Relaxed structures: WVO4

A uniaxial stress strained WVO4 along [100]. Positive strain is tensile. Indices refer to the conventional cell of the ordered crystal (I41md). The atoms and the rest of the lattice relaxed, so that the only stress is the imposed one.

WVO4 (I41md), relaxed in PBEsol (Quantum ESPRESSO):
{"group": "I4_1md", "cell": {"a": 6.663, "c": 5.587}, "sites": [["O", "8b", 0, 0.2039, 0.4926], ["O", "8b", 0, 0.2196, 0.9927], ["V", "4a", 0, 0, 0.7805], ["W", "4a", 0, 0, 0.2309]]}

WVO4 (I41md), -1.5% uniaxial strain along [100], relaxed in r2SCAN (VASP):
{"group": "Imm2", "cell": {"a": 6.591, "b": 6.696, "c": 5.65}, "sites": [["O", "4c", 0.2017, 0.5, 0.7421], ["O", "4c", 0.2207, 0.5, 0.2418], ["O", "4d", 0, 0.2052, 0.4895], ["O", "4d", 0, 0.2193, 0.9973], ["V", "2a", 0, 0, 0.7843], ["V", "2b", 0, 0.5, 0.0293], ["W", "2a", 0, 0, 0.2308], ["W", "2b", 0, 0.5, 0.4781]]}

WVO4 (I41md), -1.5% uniaxial strain along [100], relaxed in PBEsol (Quantum ESPRESSO):
{"group": "Imm2", "cell": {"a": 6.563, "b": 6.671, "c": 5.628}, "sites": [["O", "4c", 0.2011, 0.5, 0.7441], ["O", "4c", 0.2202, 0.5, 0.2392], ["O", "4d", 0, 0.2047, 0.4908], ["O", "4d", 0, 0.219, 0.995], ["V", "2a", 0, 0, 0.7845], ["V", "2b", 0, 0.5, 0.0293], ["W", "2a", 0, 0, 0.2322], ["W", "2b", 0, 0.5, 0.4799]]}

WVO4 (I41md), +1.5% uniaxial strain along [100], relaxed in r2SCAN (VASP):
{"group": "Imm2", "cell": {"a": 6.684, "b": 6.792, "c": 5.579}, "sites": [["O", "4c", 0.2037, 0, 0.5081], ["O", "4c", 0.2209, 0, 0.0065], ["O", "4d", 0, 0.2806, 0.2515], ["O", "4d", 0, 0.2934, 0.7604], ["V", "2a", 0, 0, 0.2223], ["V", "2b", 0, 0.5, 0.4686], ["W", "2a", 0, 0, 0.7723], ["W", "2b", 0, 0.5, 0.0197]]}

WVO4 (I41md), +1.5% uniaxial strain along [100], relaxed in PBEsol (Quantum ESPRESSO):
{"group": "Imm2", "cell": {"a": 6.657, "b": 6.763, "c": 5.552}, "sites": [["O", "4c", 0.2034, 0, 0.5061], ["O", "4c", 0.2203, 0, 0.0093], ["O", "4d", 0, 0.2812, 0.2539], ["O", "4d", 0, 0.2934, 0.7589], ["V", "2a", 0, 0, 0.2227], ["V", "2b", 0, 0.5, 0.4687], ["W", "2a", 0, 0, 0.7704], ["W", "2b", 0, 0.5, 0.0179]]}

WVO4 (I41md), +3% uniaxial strain along [100], relaxed in r2SCAN (VASP):
{"group": "Imm2", "cell": {"a": 6.678, "b": 6.892, "c": 5.554}, "sites": [["O", "4c", 0.2032, 0, 0.5073], ["O", "4c", 0.2215, 0, 0.0081], ["O", "4d", 0, 0.2819, 0.2492], ["O", "4d", 0, 0.2915, 0.7615], ["V", "2a", 0, 0, 0.224], ["V", "2b", 0, 0.5, 0.4679], ["W", "2a", 0, 0, 0.7734], ["W", "2b", 0, 0.5, 0.0183]]}

WVO4 (I41md), +3% uniaxial strain along [100], relaxed in PBEsol (Quantum ESPRESSO):
{"group": "Imm2", "cell": {"a": 6.651, "b": 6.863, "c": 5.524}, "sites": [["O", "4c", 0.2029, 0, 0.5051], ["O", "4c", 0.2209, 0, 0.011], ["O", "4d", 0, 0.2824, 0.2511], ["O", "4d", 0, 0.291, 0.7603], ["V", "2a", 0, 0, 0.2249], ["V", "2b", 0, 0.5, 0.4681], ["W", "2a", 0, 0, 0.7714], ["W", "2b", 0, 0.5, 0.0165]]}

WVO4 (I41md), +3% uniaxial strain along [100], other dimensions held, relaxed in r2SCAN (VASP):
{"group": "Imm2", "cell": {"a": 6.691, "b": 6.892, "c": 5.61}, "sites": [["O", "4c", 0.2027, 0, 0.5087], ["O", "4c", 0.2211, 0, 0.0074], ["O", "4d", 0, 0.2821, 0.2487], ["O", "4d", 0, 0.2919, 0.7632], ["V", "2a", 0, 0, 0.2226], ["V", "2b", 0, 0.5, 0.4657], ["W", "2a", 0, 0, 0.7733], ["W", "2b", 0, 0.5, 0.0184]]}

WVO4 (I41md), +3% uniaxial strain along [100], other dimensions held, relaxed in PBEsol (Quantum ESPRESSO):
{"group": "Imm2", "cell": {"a": 6.663, "b": 6.863, "c": 5.587}, "sites": [["O", "4c", 0.2021, 0, 0.5065], ["O", "4c", 0.2205, 0, 0.0104], ["O", "4d", 0, 0.2827, 0.2508], ["O", "4d", 0, 0.2916, 0.7622], ["V", "2a", 0, 0, 0.2231], ["V", "2b", 0, 0.5, 0.4655], ["W", "2a", 0, 0, 0.7712], ["W", "2b", 0, 0.5, 0.0165]]}
